Relaxed structures: Ta3Sn

The amount of Cd in Ta3Sn was varied, by putting it in place of one Sn atom in cells of 32 and 16 atoms. In each cell the atoms and the lattice relaxed.

Ta3Sn (Pm-3n), relaxed in LAK (VASP):
{"group": "Pm-3n", "cell": {"a": 5.369}, "sites": [["Sn", "2a", 0, 0, 0], ["Ta", "6c", 0, 0.5, 0.25]]}

Cd substituting for Sn in Ta3Sn (Pm-3n), 12.5% Cd, relaxed in r2SCAN (our DFT code):
{"group": "Im-3", "cell": {"a": 10.584}, "sites": [["Cd", "2a", 0, 0, 0], ["Sn", "6b", 0, 0, 0.5], ["Sn", "8c", 0.25, 0.25, 0.25], ["Ta", "24g", 0, 0.1242, 0.2517], ["Ta", "24g", 0, 0.3743, 0.2487]]}

Cd substituting for Sn in Ta3Sn (Pm-3n), 12.5% Cd, relaxed in PBEsol (our DFT code):
{"group": "Im-3", "cell": {"a": 10.517}, "sites": [["Cd", "2a", 0, 0, 0], ["Sn", "6b", 0, 0, 0.5], ["Sn", "8c", 0.25, 0.25, 0.25], ["Ta", "24g", 0, 0.1243, 0.2511], ["Ta", "24g", 0, 0.3744, 0.2489]]}

Cd substituting for Sn in Ta3Sn (Pm-3n), 12.5% Cd, relaxed in SG4 (VASP):
{"group": "Im-3", "cell": {"a": 10.531}, "sites": [["Cd", "2a", 0, 0, 0], ["Sn", "6b", 0, 0, 0.5], ["Sn", "8c", 0.25, 0.25, 0.25], ["Ta", "24g", 0, 0.1243, 0.2514], ["Ta", "24g", 0, 0.3743, 0.2488]]}

Cd substituting for Sn in Ta3Sn (Pm-3n), 12.5% Cd, relaxed in HSE06 (our DFT code):
{"group": "Im-3", "cell": {"a": 10.587}, "sites": [["Cd", "2a", 0, 0, 0], ["Sn", "6b", 0, 0, 0.5], ["Sn", "8c", 0.25, 0.25, 0.25], ["Ta", "24g", 0, 0.1237, 0.2547], ["Ta", "24g", 0, 0.3738, 0.2475]]}

Cd substituting for Sn in Ta3Sn (Pm-3n), 12.5% Cd, relaxed in HSEsol (our DFT code):
{"group": "Im-3", "cell": {"a": 10.506}, "sites": [["Cd", "2a", 0, 0, 0], ["Sn", "6b", 0, 0, 0.5], ["Sn", "8c", 0.25, 0.25, 0.25], ["Ta", "24g", 0, 0.1238, 0.2537], ["Ta", "24g", 0, 0.3739, 0.2478]]}

Cd substituting for Sn in Ta3Sn (Pm-3n), 25% Cd, relaxed in r2SCAN (our DFT code):
{"group": "Fm-3", "cell": {"a": 10.583}, "sites": [["Cd", "4a", 0, 0, 0], ["Sn", "4b", 0, 0, 0.5], ["Sn", "8c", 0.25, 0.25, 0.25], ["Ta", "48h", 0, 0.1251, 0.2522]]}

Cd substituting for Sn in Ta3Sn (Pm-3n), 25% Cd, relaxed in PBEsol (our DFT code):
{"group": "Fm-3", "cell": {"a": 10.514}, "sites": [["Cd", "4a", 0, 0, 0], ["Sn", "4b", 0, 0, 0.5], ["Sn", "8c", 0.25, 0.25, 0.25], ["Ta", "48h", 0, 0.1252, 0.2516]]}

Cd substituting for Sn in Ta3Sn (Pm-3n), 25% Cd, relaxed in SG4 (VASP):
{"group": "Fm-3", "cell": {"a": 10.53}, "sites": [["Cd", "4a", 0, 0, 0], ["Sn", "4b", 0, 0, 0.5], ["Sn", "8c", 0.25, 0.25, 0.25], ["Ta", "48h", 0, 0.1252, 0.2519]]}

Cd substituting for Sn in Ta3Sn (Pm-3n), 25% Cd, relaxed in LAK (VASP):
{"group": "Fm-3", "cell": {"a": 10.745}, "sites": [["Cd", "4a", 0, 0, 0], ["Sn", "4b", 0, 0, 0.5], ["Sn", "8c", 0.25, 0.25, 0.25], ["Ta", "48h", 0, 0.125, 0.2532]]}

Cd substituting for Sn in Ta3Sn (Pm-3n), 25% Cd, relaxed in HSE06 (our DFT code):
{"group": "Fm-3", "cell": {"a": 10.59}, "sites": [["Cd", "4a", 0, 0, 0], ["Sn", "4b", 0, 0, 0.5], ["Sn", "8c", 0.25, 0.25, 0.25], ["Ta", "48h", 0, 0.125, 0.2541]]}

Cd substituting for Sn in Ta3Sn (Pm-3n), 25% Cd, relaxed in HSEsol (our DFT code):
{"group": "Fm-3", "cell": {"a": 10.508}, "sites": [["Cd", "4a", 0, 0, 0], ["Sn", "4b", 0, 0, 0.5], ["Sn", "8c", 0.25, 0.25, 0.25], ["Ta", "48h", 0, 0.125, 0.2536]]}
